Relaxed structures: In2O3

Films of In2O3 with (0001) faces were cut to different thicknesses. Each has the bulk's composition, and bare surfaces. The in-plane lattice was held at the bulk's, and all atoms relaxed.

In2O3 (R-3c), relaxed in LDA (Quantum ESPRESSO):
{"group": "R-3c", "cell": {"a": 5.452, "c": 14.335}, "sites": [["In", "12c", 0, 0, 0.1422], ["O", "18e", 0, 0.2956, 0.75]]}

The (0001) surface of In2O3 (R-3c), 4.8 Å film, relaxed in LDA (Quantum ESPRESSO):
10
Lattice="5.4514 0 0 -2.7257 4.7211 0 0 0 17.0974" pbc="T T F"
In 2.726 1.574 6.998
O -0.781 1.574 7.339
O 1.753 3.258 7.339
O -0.973 4.61 7.339
In 0 0 8.549
In 0 3.147 8.549
O 0.781 1.574 9.759
O -1.753 3.258 9.759
O 0.973 4.61 9.759
In 2.726 1.574 10.099

The (0001) surface of In2O3 (R-3c), 7.2 Å film, relaxed in LDA (Quantum ESPRESSO):
15
Lattice="5.4514 0 0 -2.7257 4.7211 0 0 0 19.4964" pbc="T T F"
O -0.761 1.487 7.33
O 1.819 3.319 7.33
O -1.058 4.637 7.33
In 2.726 1.574 7.363
In 0 3.147 8.274
In 0 0 8.646
O 0.856 1.664 9.748
O -1.712 3.147 9.748
O 0.856 4.63 9.748
In 2.726 1.574 10.851
In 0 3.147 11.222
In 0 0 12.133
O 1.965 0.087 12.166
O 4.394 1.658 12.166
O 1.819 2.976 12.166

The (0001) surface of In2O3 (R-3c), 9.6 Å film, relaxed in LDA (Quantum ESPRESSO):
20
Lattice="5.4514 0 0 -2.7257 4.7211 0 0 0 21.8954" pbc="T T F"
O -0.762 1.454 7.321
In 2.726 1.574 7.287
O 1.848 3.335 7.321
O -1.086 4.654 7.321
In 0 3.147 8.2
In 0 0 8.713
O 0.859 1.721 9.706
O -1.665 3.117 9.706
O 0.806 4.604 9.706
In 2.726 1.574 10.699
In 0 3.147 11.196
O 1.92 0.117 12.19
O 4.391 1.604 12.19
O 1.867 3 12.19
In 0 0 13.183
In 2.726 1.574 13.695
O 3.812 0.067 14.574
O 0.878 1.387 14.574
In 0 3.147 14.608
O 3.488 3.267 14.574
